Relaxed structures: CsRbK2Cl4

One point defect at a time was put into CsRbK2Cl4: Rb vacancy; Cs vacancy; Cl interstitial. The perfect cell has 32 atoms. Its lattice was held, and the atoms relaxed.

A neutral Rb vacancy in CsRbK2Cl4 (P2/m), 32-atom cell, spin-polarized, relaxed in r2SCAN:
{"group": "C2/m", "cell": {"a": 16.017, "b": 18.454, "c": 9.314, "beta": 125.04}, "sites": [["Cl", "4i", 0.2314, 0.5, 0.7045], ["Cl", "4i", 0.2462, 0, 0.7266], ["Cl", "8j", 0.0059, 0.3759, 0.2602], ["Cl", "8j", 0.0142, 0.1332, 0.2939], ["Cl", "8j", 0.2467, 0.2503, 0.729], ["Cs", "8j", 0.2422, 0.1222, 0.9963], ["K", "2c", 0, 0, 0.5], ["K", "2d", 0, 0.5, 0.5], ["K", "4h", 0, 0.2589, 0.5], ["K", "8j", 0.249, 0.3751, 0.4975], ["Rb", "2b", 0, 0.5, 0], ["Rb", "4g", 0, 0.2465, 0]]}

A neutral Rb vacancy in CsRbK2Cl4 (P2/m), 32-atom cell, spin-polarized, relaxed in PBEsol:
{"group": "C2/m", "cell": {"a": 15.866, "b": 18.293, "c": 9.201, "beta": 125.13}, "sites": [["Cl", "4i", 0.2313, 0.5, 0.7069], ["Cl", "4i", 0.2464, 0, 0.7289], ["Cl", "8j", 0.0054, 0.3757, 0.2591], ["Cl", "8j", 0.013, 0.1334, 0.2912], ["Cl", "8j", 0.2472, 0.2501, 0.7307], ["Cs", "8j", 0.2424, 0.1224, 0.9965], ["K", "2c", 0, 0, 0.5], ["K", "2d", 0, 0.5, 0.5], ["K", "4h", 0, 0.2583, 0.5], ["K", "8j", 0.2498, 0.3753, 0.499], ["Rb", "2b", 0, 0.5, 0], ["Rb", "4g", 0, 0.2464, 0]]}

A neutral Cs vacancy in CsRbK2Cl4 (P2/m), 32-atom cell, spin-polarized, relaxed in r2SCAN:
{"group": "C2/m", "cell": {"a": 16.017, "b": 18.454, "c": 9.314, "beta": 125.04}, "sites": [["Cl", "4i", 0.2362, 0.5, 0.7252], ["Cl", "4i", 0.2405, 0, 0.7322], ["Cl", "8j", 0.0034, 0.375, 0.2695], ["Cl", "8j", 0.0056, 0.129, 0.2906], ["Cl", "8j", 0.2409, 0.2504, 0.7333], ["Cs", "2b", 0, 0.5, 0], ["Cs", "4g", 0, 0.2439, 0], ["K", "2c", 0, 0, 0.5], ["K", "2d", 0, 0.5, 0.5], ["K", "4h", 0, 0.2563, 0.5], ["K", "8j", 0.2478, 0.1238, 0.4975], ["Rb", "8j", 0.2454, 0.1231, 0.9979]]}

A neutral Cs vacancy in CsRbK2Cl4 (P2/m), 32-atom cell, spin-polarized, relaxed in PBEsol:
{"group": "C2/m", "cell": {"a": 15.866, "b": 18.293, "c": 9.201, "beta": 125.13}, "sites": [["Cl", "4i", 0.2352, 0.5, 0.7256], ["Cl", "4i", 0.2414, 0, 0.7335], ["Cl", "8j", 0.0038, 0.3749, 0.2678], ["Cl", "8j", 0.0055, 0.1294, 0.2892], ["Cl", "8j", 0.2419, 0.2505, 0.7346], ["Cs", "2b", 0, 0.5, 0], ["Cs", "4g", 0, 0.2438, 0], ["K", "2c", 0, 0, 0.5], ["K", "2d", 0, 0.5, 0.5], ["K", "4h", 0, 0.2561, 0.5], ["K", "8j", 0.2469, 0.1235, 0.4961], ["Rb", "8j", 0.2451, 0.123, 0.9974]]}

A neutral Cl interstitial in CsRbK2Cl4 (P2/m), 32-atom cell, spin-polarized, relaxed in r2SCAN:
33
Lattice="5.3446 0 7.6276 -8.0085 9.2269 -0.0033 -8.0085 -9.2269 -0.0033" pbc="T T T"
Cs -7.992 -9.151 -0.002
Cs -8.044 -4.502 0.033
Cs -8.044 -0.111 0.033
Cs -7.992 4.537 -0.002
Cl -10.367 -2.307 1.757
Cl -2.686 -4.564 2.014
Cl -2.686 -0.049 2.014
Cl -10.739 0.482 2
Cl -2.73 4.132 2.003
Cl -6.585 6.92 1.997
Cl -6.579 -6.913 2.063
Cl -6.579 2.299 2.063
Cl -6.479 -2.307 2.16
K -5.265 -4.677 3.773
K -1.335 -2.307 3.764
K -13.268 -0.039 3.76
K -5.265 0.063 3.773
K -1.268 2.123 3.829
K -9.277 2.49 3.825
K -5.259 4.652 3.763
K -8.98 -2.307 4.212
Cl -4.112 -2.307 5.446
Cl -4.017 -6.907 5.527
Cl -7.921 -4.847 5.531
Cl 0.081 -0.128 5.546
Cl -7.921 0.233 5.531
Cl -4.017 2.294 5.527
Cl -7.927 4.741 5.543
Cl -3.919 6.92 5.546
Rb -6.981 -2.307 7.184
Rb 1.324 2.117 7.533
Rb -6.685 2.497 7.53
Rb 1.402 -2.307 7.619

A neutral Cl interstitial in CsRbK2Cl4 (P2/m), 32-atom cell, spin-polarized, relaxed in PBEsol:
33
Lattice="5.2928 0 7.5268 -7.933 9.1463 -0.0018 -7.933 -9.1463 -0.0018" pbc="T T T"
Cs -7.919 -9.072 0
Cs -7.966 -4.456 0.032
Cs -7.966 -0.117 0.032
Cs -7.919 4.498 0
Cl -10.205 -2.287 1.689
Cl -6.523 -6.852 2.023
Cl -2.656 -4.535 1.977
Cl -2.656 -0.038 1.977
Cl -10.63 0.453 1.965
Cl -6.523 2.279 2.023
Cl -2.697 4.12 1.967
Cl -6.528 6.86 1.959
Cl -6.415 -2.287 2.113
K -5.217 -4.633 3.724
K -1.326 -2.287 3.716
K -13.153 -0.036 3.718
K -5.217 0.06 3.724
K -5.22 4.609 3.719
K -1.258 2.114 3.781
K -9.191 2.46 3.779
K -8.922 -2.287 4.169
Cl -4.065 -2.287 5.379
Cl -3.98 -6.849 5.472
Cl 0.073 -0.122 5.487
Cl -7.856 0.22 5.475
Cl -3.98 2.276 5.472
Cl 0.077 4.353 5.477
Cl -7.86 4.695 5.485
Cl -3.89 6.86 5.491
Rb -6.913 -2.287 7.104
Rb 1.309 2.109 7.437
Rb -6.624 2.464 7.435
Rb 1.385 -2.287 7.523
